Relaxed structures: SnBiInTe4

Sheets with different numbers of (0001) layers were taken from layered SnBiInTe4, stacked as in the bulk. Each sheet stands free in vacuum, and its atoms and in-plane lattice relaxed.

A sheet of SnBiInTe4 (R3m), 1 layer, relaxed in rev-vdW-DF2 (Quantum ESPRESSO):
7
Lattice="4.3652 0 0 -2.1826 3.7804 0 0 0 23.9535" pbc="T T F"
Te 0 0 6.482
In 0 2.52 7.928
Te 2.183 1.26 9.903
Sn 0 0 11.777
Te 0 2.52 13.653
Bi 2.183 1.26 15.739
Te 0 0 17.472

A sheet of SnBiInTe4 (R3m), 2 layers, relaxed in rev-vdW-DF2 (Quantum ESPRESSO):
14
Lattice="4.3778 0 0 -2.1889 3.7913 0 0 0 37.6283" pbc="T T F"
Te 0 0 6.441
In 0 2.528 7.88
Te 2.189 1.264 9.858
Sn 0 0 11.716
Te 0 2.528 13.584
Bi 2.189 1.264 15.668
Te 0 0 17.411
Te 0 2.528 20.215
In 2.189 1.264 21.68
Te 0 0 23.64
Sn 0 2.528 25.515
Te 2.189 1.264 27.38
Bi 0 0 29.461
Te 0 2.528 31.185
